Relaxed structures: HfZrTi2O8

The amount of P in HfZrTi2O8 was varied, by putting it in place of one O atom (site 2 of 4) in cells of 48, 24 and 12 atoms. In each cell the atoms and the lattice relaxed.

HfZrTi2O8 (Cmm2), relaxed in PBEsol (Quantum ESPRESSO):
{"group": "Cmm2", "cell": {"a": 6.664, "b": 6.673, "c": 6.178}, "sites": [["Hf", "2a", 0, 0, 0.7464], ["O", "4d", 0.1909, 0.5, 0.7357], ["O", "4d", 0.1991, 0.5, 0.265], ["O", "4e", 0, 0.1895, 0.0126], ["O", "4e", 0, 0.1987, 0.4865], ["Ti", "2a", 0, 0, 0.2573], ["Ti", "2b", 0, 0.5, 0.4934], ["Zr", "2b", 0, 0.5, 0.0033]]}

P substituting for O (site 2 of 4) in HfZrTi2O8 (Cmm2), 3.12% P, spin-polarized, relaxed in PBEsol (Quantum ESPRESSO):
48
Lattice="0.0142 6.6104 -6.2002 -0.0142 6.6104 6.2002 6.9547 0 -6.2154" pbc="T T T"
Ti 6.905 6.61 -10.806
Ti 3.759 6.61 -9.295
O 5.646 6.61 -9.32
O 6.91 2.071 -7.824
O 3.441 5.352 -7.839
O 3.441 7.869 -7.839
O 6.91 11.15 -7.824
O 4.811 3.32 -6.186
Zr 6.865 3.371 -6.196
Zr 3.1 6.61 -6.207
O 4.811 9.9 -6.186
Zr 6.865 9.85 -6.196
O 1.124 6.61 -6.142
P 5.602 6.61 -6.134
O 6.871 2.026 -4.6
Ti 3.336 3.312 -4.615
O 3.454 5.296 -4.597
O 3.454 7.925 -4.597
Ti 3.336 9.909 -4.615
O 6.871 11.195 -4.6
O 1.385 6.61 -3.439
O 2.191 3.295 -3.22
Ti 3.68 6.61 -3.188
O 2.191 9.925 -3.22
O 4.863 3.323 -3.135
Ti 6.724 3.31 -3.145
O 5.494 6.61 -3.138
O 4.863 9.897 -3.135
Ti 6.724 9.911 -3.145
O 0.147 4.577 -1.694
O 3.378 5.365 -1.661
Hf 0.456 6.61 -1.663
O 3.378 7.856 -1.661
O 0.147 8.643 -1.694
Hf 3.444 3.312 -1.559
Hf 6.846 6.61 -1.627
Hf 3.444 9.909 -1.559
Zr 3.602 6.61 0.031
O 5.584 6.61 0.045
O 2.145 3.304 0.082
O 1.492 6.61 0.096
O 2.145 9.916 0.082
Ti 0.425 6.61 1.621
O 0.077 4.636 1.698
O 3.516 5.308 1.667
O 3.516 7.913 1.667
O 0.077 8.585 1.698
O 1.376 6.61 3.212

P substituting for O (site 2 of 4) in HfZrTi2O8 (Cmm2), 6.25% P, spin-polarized, relaxed in PBEsol (Quantum ESPRESSO):
24
Lattice="0 6.5782 0 -7.3305 0 -0.071 -3.6034 3.2891 6.1933" pbc="T T T"
O -6.075 6.578 -0.052
Zr -7.178 3.289 -0.028
O -5.11 3.289 -0.049
O -2.31 3.289 0.037
Zr -4.089 6.578 -0.03
P -1.585 6.578 0.052
Ti -3.504 3.289 1.498
O -3.828 1.299 1.607
O -7.137 2.004 1.622
O -7.137 4.574 1.622
O -3.828 5.279 1.607
Ti -7.312 6.578 1.666
O -2.296 3.289 2.791
O -5.013 3.289 3.038
O -8.499 6.578 2.997
Ti -6.814 3.289 3.058
Ti -3.988 6.578 3.064
O -5.785 6.578 3.166
Hf -3.393 3.289 4.483
O -7.354 4.524 4.492
O -3.575 5.338 4.533
O -3.575 7.818 4.533
O -7.354 8.632 4.492
Hf -7.323 6.578 4.652

P substituting for O (site 2 of 4) in HfZrTi2O8 (Cmm2), 12.5% P, spin-polarized, relaxed in PBEsol (Quantum ESPRESSO):
12
Lattice="3.9598 -3.2646 -0.1563 3.9598 3.2646 -0.1563 -0.287 0 6.2231" pbc="T T T"
P 6.268 0 -0.007
Ti 0.401 0 1.446
O 3.933 -1.289 1.463
O 3.933 1.289 1.463
Ti 4.267 0 2.934
O 1.183 0 3.079
O 6.011 0 3.067
Hf 7.697 0 4.186
O 3.72 -1.219 4.386
O 3.72 1.219 4.386
Zr 3.306 0 6.028
O 1.214 0 6.145
